Relaxed structures: Pt2PdNiSi4

Hydrostatic pressure was applied to Pt2PdNiSi4. The atoms and the lattice relaxed at each pressure.

Pt2PdNiSi4 (Pm), at 5 GPa, relaxed in PBE (VASP):
{"group": "Pm", "cell": {"a": 5.456, "b": 3.513, "c": 5.899, "beta": 90.26}, "sites": [["Ni", "1b", 0.4952, 0.5, 0.6938], ["Pd", "1a", 0.0013, 0, 0.1912], ["Pt", "1a", 0.5038, 0, 0.3171], ["Pt", "1b", 0.9949, 0.5, 0.8055], ["Si", "1a", 0.1899, 0, 0.5914], ["Si", "1a", 0.666, 0, 0.9068], ["Si", "1b", 0.3361, 0.5, 0.0682], ["Si", "1b", 0.8128, 0.5, 0.4259]]}

Pt2PdNiSi4 (Pm), at 10 GPa, relaxed in PBE (VASP):
{"group": "Pm", "cell": {"a": 5.412, "b": 3.484, "c": 5.851, "beta": 90.28}, "sites": [["Ni", "1b", 0.4936, 0.5, 0.6922], ["Pd", "1a", 0.0029, 0, 0.1908], ["Pt", "1a", 0.5053, 0, 0.318], ["Pt", "1b", 0.993, 0.5, 0.8072], ["Si", "1a", 0.189, 0, 0.5916], ["Si", "1a", 0.664, 0, 0.9064], ["Si", "1b", 0.3372, 0.5, 0.0679], ["Si", "1b", 0.815, 0.5, 0.4259]]}

Pt2PdNiSi4 (Pm), at 15 GPa, relaxed in PBE (VASP):
{"group": "Pm", "cell": {"a": 5.373, "b": 3.457, "c": 5.808, "beta": 90.29}, "sites": [["Ni", "1b", 0.4923, 0.5, 0.6909], ["Pd", "1a", 0.0043, 0, 0.1904], ["Pt", "1a", 0.5067, 0, 0.3188], ["Pt", "1b", 0.9913, 0.5, 0.8085], ["Si", "1a", 0.1882, 0, 0.5918], ["Si", "1a", 0.6622, 0, 0.906], ["Si", "1b", 0.3382, 0.5, 0.0676], ["Si", "1b", 0.8168, 0.5, 0.4259]]}

Pt2PdNiSi4 (Pm), at 20 GPa, relaxed in PBE (VASP):
{"group": "Pm", "cell": {"a": 5.338, "b": 3.434, "c": 5.769, "beta": 90.29}, "sites": [["Ni", "1b", 0.4912, 0.5, 0.6897], ["Pd", "1a", 0.0055, 0, 0.1902], ["Pt", "1a", 0.5078, 0, 0.3194], ["Pt", "1b", 0.9899, 0.5, 0.8097], ["Si", "1a", 0.1876, 0, 0.5921], ["Si", "1a", 0.6607, 0, 0.9056], ["Si", "1b", 0.3389, 0.5, 0.0674], ["Si", "1b", 0.8185, 0.5, 0.4259]]}
